Relaxed structures: AgCuSn

A uniaxial stress strained AgCuSn along [110]. Positive strain is tensile. Indices refer to the conventional cell of the ordered crystal (I4/mmm). On the tetragonal axes of the simpler crystal in which Ag and Sn aren't told apart, [110] is of the type <100>. The atoms and the rest of the lattice relaxed, so that the only stress is the imposed one.

AgCuSn (I4/mmm), -1% uniaxial strain along [110], relaxed in r2SCAN:
{"group": "Fmmm", "cell": {"a": 5.858, "b": 5.935, "c": 12.662}, "sites": [["Ag", "8i", 0, 0, 0.1348], ["Cu", "8e", 0.25, 0.25, 0], ["Sn", "8i", 0, 0, 0.3586]]}

AgCuSn (I4/mmm), -1% uniaxial strain along [110], relaxed in PBE:
{"group": "Fmmm", "cell": {"a": 5.917, "b": 5.998, "c": 12.821}, "sites": [["Ag", "8i", 0, 0, 0.1334], ["Cu", "8e", 0.25, 0.25, 0], ["Sn", "8i", 0, 0, 0.3559]]}

AgCuSn (I4/mmm), +1% uniaxial strain along [110], relaxed in r2SCAN:
{"group": "Fmmm", "cell": {"a": 5.899, "b": 5.976, "c": 12.584}, "sites": [["Ag", "8i", 0, 0, 0.1339], ["Cu", "8e", 0.25, 0.25, 0], ["Sn", "8i", 0, 0, 0.359]]}

AgCuSn (I4/mmm), +1% uniaxial strain along [110], relaxed in PBE:
{"group": "Fmmm", "cell": {"a": 5.959, "b": 6.037, "c": 12.747}, "sites": [["Ag", "8i", 0, 0, 0.1327], ["Cu", "8e", 0.25, 0.25, 0], ["Sn", "8i", 0, 0, 0.3564]]}

AgCuSn (I4/mmm), +2% uniaxial strain along [110], relaxed in r2SCAN:
{"group": "Fmmm", "cell": {"a": 5.883, "b": 6.035, "c": 12.536}, "sites": [["Ag", "8i", 0, 0, 0.1333], ["Cu", "8e", 0.25, 0.25, 0], ["Sn", "8i", 0, 0, 0.3592]]}

AgCuSn (I4/mmm), +2% uniaxial strain along [110], relaxed in PBE:
{"group": "Fmmm", "cell": {"a": 5.943, "b": 6.096, "c": 12.701}, "sites": [["Ag", "8i", 0, 0, 0.1321], ["Cu", "8e", 0.25, 0.25, 0], ["Sn", "8i", 0, 0, 0.3566]]}

AgCuSn (I4/mmm), +2% uniaxial strain along [110], other dimensions held, relaxed in r2SCAN:
{"group": "Fmmm", "cell": {"a": 5.917, "b": 6.035, "c": 12.624}, "sites": [["Ag", "8i", 0, 0, 0.1332], ["Cu", "8e", 0.25, 0.25, 0], ["Sn", "8i", 0, 0, 0.3598]]}

AgCuSn (I4/mmm), +2% uniaxial strain along [110], other dimensions held, relaxed in PBE:
{"group": "Fmmm", "cell": {"a": 5.977, "b": 6.096, "c": 12.787}, "sites": [["Ag", "8i", 0, 0, 0.1321], ["Cu", "8e", 0.25, 0.25, 0], ["Sn", "8i", 0, 0, 0.357]]}
